Relaxed structures: MgZnGe2O6

In MgZnGe2O6, one Zn atom in 4 was replaced by Ga, Cd or Au. All runs used one cell of 40 atoms, in which the atoms and the lattice relaxed.

Ga substituting for Zn in MgZnGe2O6 (R3), 1 in 4, relaxed in PBE (VASP):
{"group": "R3", "cell": {"a": 10.107, "c": 14.02}, "sites": [["Ga", "3a", 0, 0, 0.6372], ["Ge", "3a", 0, 0, 0.1543], ["Ge", "3a", 0, 0, 0.847], ["Ge", "9b", 0.0002, 0.4991, 0.844], ["Ge", "9b", 0.1653, 0.3335, 0.4857], ["Mg", "3a", 0, 0, 0.359], ["Mg", "9b", 0.1681, 0.8303, 0.6925], ["O", "9b", 0.0072, 0.8245, 0.581], ["O", "9b", 0.0099, 0.3195, 0.5778], ["O", "9b", 0.0172, 0.8578, 0.2462], ["O", "9b", 0.0193, 0.1746, 0.0919], ["O", "9b", 0.0195, 0.6747, 0.0934], ["O", "9b", 0.1547, 0.0088, 0.7556], ["O", "9b", 0.156, 0.4804, 0.091], ["O", "9b", 0.1766, 0.152, 0.9119], ["Zn", "9b", 0.1675, 0.3352, 0.9631]]}

Cd substituting for Zn in MgZnGe2O6 (R3), 1 in 4, relaxed in PBE (VASP):
{"group": "R3", "cell": {"a": 10.101, "c": 14.146}, "sites": [["Cd", "3a", 0, 0, 0.632], ["Ge", "3a", 0, 0, 0.155], ["Ge", "3a", 0, 0, 0.847], ["Ge", "9b", 0.002, 0.5015, 0.842], ["Ge", "9b", 0.1658, 0.832, 0.4876], ["Mg", "3a", 0, 0, 0.3592], ["Mg", "9b", 0.1687, 0.3377, 0.6926], ["O", "9b", 0.007, 0.3152, 0.5795], ["O", "9b", 0.0087, 0.8045, 0.5773], ["O", "9b", 0.0149, 0.8582, 0.2445], ["O", "9b", 0.0184, 0.6746, 0.0899], ["O", "9b", 0.0195, 0.1742, 0.0922], ["O", "9b", 0.1567, 0.4825, 0.0937], ["O", "9b", 0.1596, 0.0079, 0.7625], ["O", "9b", 0.173, 0.1498, 0.913], ["Zn", "9b", 0.1671, 0.8329, 0.9606]]}

Au substituting for Zn in MgZnGe2O6 (R3), 1 in 4, spin-polarized, relaxed in PBE (VASP):
{"group": "R3", "cell": {"a": 10.102, "c": 14.195}, "sites": [["Au", "3a", 0, 0, 0.6343], ["Ge", "3a", 0, 0, 0.1547], ["Ge", "3a", 0, 0, 0.8483], ["Ge", "9b", 0.0005, 0.5013, 0.1544], ["Ge", "9b", 0.0025, 0.5009, 0.8411], ["Mg", "3a", 0, 0, 0.3595], ["Mg", "9b", 0.1673, 0.3353, 0.6921], ["O", "9b", 0.0069, 0.315, 0.5791], ["O", "9b", 0.0079, 0.8035, 0.5767], ["O", "9b", 0.0152, 0.8584, 0.244], ["O", "9b", 0.018, 0.674, 0.0898], ["O", "9b", 0.0188, 0.174, 0.092], ["O", "9b", 0.1563, 0.4819, 0.0932], ["O", "9b", 0.1601, 0.0063, 0.7651], ["O", "9b", 0.1736, 0.1502, 0.9137], ["Zn", "9b", 0.1671, 0.3344, 0.9598]]}
